LiFeSeS (I212121)

This crystal was modelled from AgGaS2 (I-42d) by replacing Ag by Li, then replacing 50% of the S by Se in an ordered pattern, then replacing Ga by Fe.

r2SCAN: meta-GGA DFT (our DFT code), gave the structure
HSE06: hybrid DFT (our DFT code), relaxed for itself
PBEsol: plane-wave DFT (our DFT code), relaxed for itself
SevenNet-l3i5: machine-learned potential, relaxed for itself

Computing times, on virtual CPUs of a shared AMD EPYC server
Method | k-points | One run
r2SCAN (our DFT code) | 8×8×8 | 2.2 min on 1 CPU
PBEsol (our DFT code) | 8×8×8 | 80 s on 1 CPU
r2SCAN+rVV10 (VASP) | 8×8×8 | not given
HSE06 (our DFT code) | 8×8×8 | 2.1 min on 8 CPUs
SevenNet-l3i5 | n/a | under 1 s on 1 CPU
One run is the wall time to compute the 8-atom cell from scratch, at fixed geometry with those k-points, plus any analysis of its bands, orbitals and charges, which differs between methods.

The properties listed below are for a state without spin. A further run found that under PBEsol a magnetic state lies lower, so the missing moment comes from the set-up and isn't that functional's prediction. Bulk LiFeSeS was computed without spin, since parallel spins gain little or nothing in it. At its relaxed geometry under PBEsol, an antiparallel start keeps its moments and ends about 205 meV per magnetic atom lower, so the moment, gap and stability given are not the ground state's. The formation energy's elemental references include the S8 molecule. HSE06 tends to make a metal's bands too wide and its moments too large, so a GGA is often nearer to measurement. The density of states is a broadened average over interpolated bands, and can be 20% or more from the value at the Fermi level itself.

Formation energy (eV/atom): r2SCAN gives −0.522, HSE06 gives −0.273, PBEsol gives −0.541, SevenNet-l3i5 gives −0.595
Volume per atom (Å³): r2SCAN gives 19.33, HSE06 gives 19.36, PBEsol gives 18.87, SevenNet-l3i5 gives 21.23
Bulk modulus (GPa): PBEsol gives 47, SevenNet-l3i5 gives 44
Density of states at E_F (states/eV per atom): r2SCAN gives 0.67, HSE06 gives 0.29, PBEsol gives 0.78
Shear modulus (GPa): PBEsol gives 8, SevenNet-l3i5 gives 10
Debye temperature from elasticity (K): PBEsol gives 186, SevenNet-l3i5 gives 207
Highest phonon at Γ (cm⁻¹): r2SCAN gives 471, PBEsol gives 489, SevenNet-l3i5 gives 332

It has no band gap in r2SCAN, and the states at the Fermi level are mainly Fe d. It has none in HSE06 either.

At 0 K, r2SCAN finds no imaginary vibration at the zone centre.

The crystal is orthorhombic, I212121 (No. 24), with a = 5.567 Å, b = 5.592 Å, c = 9.934 Å. Its sites are Se 4b (1/4, 0.459, 0); S 4a (0.190, 0, 1/4); Fe 4c (0, 1/4, 0.133); Li 4c (0, 1/4, 0.642).